Crystal record: KTlZn2Bi2 (P-3m1)

KTlZn2Bi2 was built from RbTlZn2Sb2 (P-3m1) by replacing Sb by P, then replacing Rb by K, then replacing P by Bi.

Method
Structure relaxed by r2SCAN in the program VASP. Relaxed separately: PBEsol (GPAW), the machine-learned potential SevenNet-l3i5 and SCAN (GPAW).

Computing times, on virtual CPUs of a shared Intel Xeon server
Method | k-points | One run
r2SCAN (VASP) | 10×10×3 | not given
r2SCAN (GPAW) | 10×10×3 | 2.8 min on 6 CPUs
PBEsol (GPAW) | 10×10×3 | 2.1 min on 2 CPUs
SCAN (GPAW) | 10×10×3 | 9 min on 8 CPUs
r2SCAN-L (VASP) | 10×10×3 | not given
HSE06 (VASP) | 10×10×4 | not given
SevenNet-l3i5 | n/a | 1.5 s on 1 CPU
One run is the wall time to compute the 6-atom cell from scratch, at fixed geometry with those k-points, plus any analysis of its bands, orbitals and charges, which differs between methods. HSE06 (VASP) takes its exact exchange from every second k-point along each axis.

The density of states is a broadened average over interpolated bands, and can be 20% or more from the value at the Fermi level itself.

Properties
Formation energy (eV/atom): r2SCAN gives −0.167, PBEsol gives −0.072, SevenNet-l3i5 gives −0.148
Volume per atom (Å³): r2SCAN gives 32.17, PBEsol gives 30.51, SevenNet-l3i5 gives 31.79, SCAN gives 31.48
Bulk modulus (GPa): SevenNet-l3i5 gives 18
Density of states at E_F (states/eV per atom): r2SCAN gives 0.07, PBEsol gives 0.08, SCAN gives 0.07

It has no band gap in r2SCAN. Local-orbital vdW-DF-cx in the program SIESTA has no result, as it relaxes the crystal to another structure.

Stability
At 0 K, SevenNet-l3i5 finds no imaginary vibration in a supercell of 24 atoms.

Structure
Trigonal, P-3m1 (No. 164), with a = 4.661 Å, c = 10.261 Å
Zn 2d (1/3, 2/3, 0.2794)
K 1a (0, 0, 0)
Bi 2d (2/3, 1/3, 0.2572)
Tl 1b (0, 0, 1/2)